Relaxed structures: RuN2

In RuN2, one Ru atom in 8 was replaced by Cu, Cd or In. All runs used one cell of 24 atoms, in which the atoms and the lattice relaxed.

RuN2 (Pnnm), relaxed in HSE12:
{"group": "Pnnm", "cell": {"a": 4.012, "b": 4.866, "c": 2.697}, "sites": [["N", "4g", 0.1222, 0.4103, 0], ["Ru", "2a", 0, 0, 0]]}

Cu substituting for Ru in RuN2 (Pnnm), 1 in 8, relaxed in r2SCAN:
{"group": "C2/m", "cell": {"a": 8.076, "b": 10.996, "c": 6.312, "beta": 129.48}, "sites": [["Cu", "2a", 0, 0, 0], ["N", "4i", 0.1441, 0, 0.4162], ["N", "4i", 0.1456, 0.5, 0.4153], ["N", "8j", 0.1439, 0.2507, 0.4092], ["N", "8j", 0.233, 0.1321, 0.091], ["N", "8j", 0.239, 0.3794, 0.0902], ["Ru", "2b", 0, 0.5, 0], ["Ru", "4g", 0, 0.2508, 0], ["Ru", "4h", 0, 0.1215, 0.5], ["Ru", "4h", 0, 0.3782, 0.5]]}

Cu substituting for Ru in RuN2 (Pnnm), 1 in 8, relaxed in PBEsol:
{"group": "C2/m", "cell": {"a": 8.067, "b": 10.832, "c": 6.291, "beta": 129.72}, "sites": [["Cu", "2a", 0, 0, 0], ["N", "4i", 0.1426, 0, 0.4139], ["N", "4i", 0.1442, 0.5, 0.4132], ["N", "8j", 0.1425, 0.2511, 0.4074], ["N", "8j", 0.2328, 0.1316, 0.0927], ["N", "8j", 0.2392, 0.3787, 0.0913], ["Ru", "2b", 0, 0.5, 0], ["Ru", "4g", 0, 0.2528, 0], ["Ru", "4h", 0, 0.1217, 0.5], ["Ru", "4h", 0, 0.3778, 0.5]]}

Cu substituting for Ru in RuN2 (Pnnm), 1 in 8, relaxed in HSE06:
{"group": "C2/m", "cell": {"a": 8.013, "b": 10.966, "c": 6.272, "beta": 128.98}, "sites": [["Cu", "2a", 0, 0, 0], ["N", "4i", 0.1464, 0.5, 0.418], ["N", "4i", 0.1482, 0, 0.4261], ["N", "8j", 0.1446, 0.2499, 0.4115], ["N", "8j", 0.2367, 0.1351, 0.0904], ["N", "8j", 0.2382, 0.381, 0.0904], ["Ru", "2b", 0, 0.5, 0], ["Ru", "4g", 0, 0.245, 0], ["Ru", "4h", 0, 0.1232, 0.5], ["Ru", "4h", 0, 0.3753, 0.5]]}

Cu substituting for Ru in RuN2 (Pnnm), 1 in 8, relaxed in HSE12:
{"group": "C2/m", "cell": {"a": 7.991, "b": 10.962, "c": 6.264, "beta": 128.83}, "sites": [["Cu", "2a", 0, 0, 0], ["N", "4i", 0.1465, 0.5, 0.4185], ["N", "4i", 0.1493, 0, 0.4282], ["N", "8j", 0.1448, 0.2499, 0.4123], ["N", "8j", 0.2366, 0.1355, 0.0898], ["N", "8j", 0.2384, 0.3814, 0.0902], ["Ru", "2b", 0, 0.5, 0], ["Ru", "4g", 0, 0.2444, 0], ["Ru", "4h", 0, 0.1234, 0.5], ["Ru", "4h", 0, 0.375, 0.5]]}

Cd substituting for Ru in RuN2 (Pnnm), 1 in 8, relaxed in r2SCAN:
{"group": "C2/m", "cell": {"a": 8.098, "b": 11.214, "c": 6.355, "beta": 129.05}, "sites": [["Cd", "2a", 0, 0, 0], ["N", "4i", 0.1375, 0.5, 0.4026], ["N", "4i", 0.1561, 0, 0.4426], ["N", "8j", 0.1445, 0.2508, 0.4107], ["N", "8j", 0.2384, 0.3793, 0.0926], ["N", "8j", 0.2418, 0.1407, 0.0927], ["Ru", "2b", 0, 0.5, 0], ["Ru", "4g", 0, 0.251, 0], ["Ru", "4h", 0, 0.1231, 0.5], ["Ru", "4h", 0, 0.3733, 0.5]]}

Cd substituting for Ru in RuN2 (Pnnm), 1 in 8, relaxed in PBEsol:
{"group": "C2/m", "cell": {"a": 8.098, "b": 11.038, "c": 6.333, "beta": 129.37}, "sites": [["Cd", "2a", 0, 0, 0], ["N", "4i", 0.1366, 0.5, 0.4014], ["N", "4i", 0.1547, 0, 0.441], ["N", "8j", 0.1432, 0.2509, 0.4086], ["N", "8j", 0.2381, 0.3782, 0.0935], ["N", "8j", 0.242, 0.1401, 0.0948], ["Ru", "2b", 0, 0.5, 0], ["Ru", "4g", 0, 0.2531, 0], ["Ru", "4h", 0, 0.1231, 0.5], ["Ru", "4h", 0, 0.3744, 0.5]]}

Cd substituting for Ru in RuN2 (Pnnm), 1 in 8, relaxed in HSE06:
{"group": "C2/m", "cell": {"a": 8.033, "b": 11.143, "c": 6.32, "beta": 128.77}, "sites": [["Cd", "2a", 0, 0, 0], ["N", "4i", 0.1381, 0.5, 0.4041], ["N", "4i", 0.1566, 0, 0.4426], ["N", "8j", 0.1449, 0.2503, 0.4127], ["N", "8j", 0.2389, 0.3805, 0.0923], ["N", "8j", 0.2417, 0.1418, 0.0912], ["Ru", "2b", 0, 0.5, 0], ["Ru", "4g", 0, 0.2489, 0], ["Ru", "4h", 0, 0.123, 0.5], ["Ru", "4h", 0, 0.3728, 0.5]]}

Cd substituting for Ru in RuN2 (Pnnm), 1 in 8, relaxed in HSE12:
{"group": "C2/m", "cell": {"a": 8.012, "b": 11.128, "c": 6.31, "beta": 128.65}, "sites": [["Cd", "2a", 0, 0, 0], ["N", "4i", 0.1385, 0.5, 0.4053], ["N", "4i", 0.1566, 0, 0.4424], ["N", "8j", 0.1451, 0.2502, 0.4136], ["N", "8j", 0.2391, 0.381, 0.0919], ["N", "8j", 0.2414, 0.142, 0.0904], ["Ru", "2b", 0, 0.5, 0], ["Ru", "4g", 0, 0.2482, 0], ["Ru", "4h", 0, 0.1231, 0.5], ["Ru", "4h", 0, 0.3727, 0.5]]}

In substituting for Ru in RuN2 (Pnnm), 1 in 8, relaxed in r2SCAN:
{"group": "C2/m", "cell": {"a": 8.128, "b": 11.143, "c": 6.373, "beta": 129.44}, "sites": [["In", "2a", 0, 0, 0], ["N", "4i", 0.1383, 0.5, 0.4033], ["N", "4i", 0.1505, 0, 0.4315], ["N", "8j", 0.1442, 0.2507, 0.4098], ["N", "8j", 0.2378, 0.3776, 0.093], ["N", "8j", 0.2398, 0.138, 0.093], ["Ru", "2b", 0, 0.5, 0], ["Ru", "4g", 0, 0.2543, 0], ["Ru", "4h", 0, 0.1251, 0.5], ["Ru", "4h", 0, 0.375, 0.5]]}

In substituting for Ru in RuN2 (Pnnm), 1 in 8, relaxed in PBEsol:
{"group": "C2/m", "cell": {"a": 8.119, "b": 11.002, "c": 6.347, "beta": 129.62}, "sites": [["In", "2a", 0, 0, 0], ["N", "4i", 0.1369, 0.5, 0.4014], ["N", "4i", 0.1506, 0, 0.433], ["N", "8j", 0.143, 0.2511, 0.4081], ["N", "8j", 0.2375, 0.3768, 0.0938], ["N", "8j", 0.2403, 0.138, 0.095], ["Ru", "2b", 0, 0.5, 0], ["Ru", "4g", 0, 0.256, 0], ["Ru", "4h", 0, 0.1248, 0.5], ["Ru", "4h", 0, 0.3752, 0.5]]}

In substituting for Ru in RuN2 (Pnnm), 1 in 8, relaxed in HSE06:
{"group": "C2/m", "cell": {"a": 8.07, "b": 11.054, "c": 6.347, "beta": 129.29}, "sites": [["In", "2a", 0, 0, 0], ["N", "4i", 0.1385, 0.5, 0.4044], ["N", "4i", 0.1506, 0, 0.4295], ["N", "8j", 0.1442, 0.2501, 0.4115], ["N", "8j", 0.2385, 0.3796, 0.0928], ["N", "8j", 0.2412, 0.14, 0.0917], ["Ru", "2b", 0, 0.5, 0], ["Ru", "4g", 0, 0.2505, 0], ["Ru", "4h", 0, 0.1248, 0.5], ["Ru", "4h", 0, 0.3736, 0.5]]}

In substituting for Ru in RuN2 (Pnnm), 1 in 8, relaxed in HSE12:
{"group": "C2/m", "cell": {"a": 8.052, "b": 11.031, "c": 6.337, "beta": 129.19}, "sites": [["In", "2a", 0, 0, 0], ["N", "4i", 0.1388, 0.5, 0.4057], ["N", "4i", 0.1503, 0, 0.4284], ["N", "8j", 0.1444, 0.2498, 0.4121], ["N", "8j", 0.239, 0.3802, 0.0926], ["N", "8j", 0.2411, 0.1405, 0.0909], ["Ru", "2b", 0, 0.5, 0], ["Ru", "4g", 0, 0.2495, 0], ["Ru", "4h", 0, 0.125, 0.5], ["Ru", "4h", 0, 0.3734, 0.5]]}
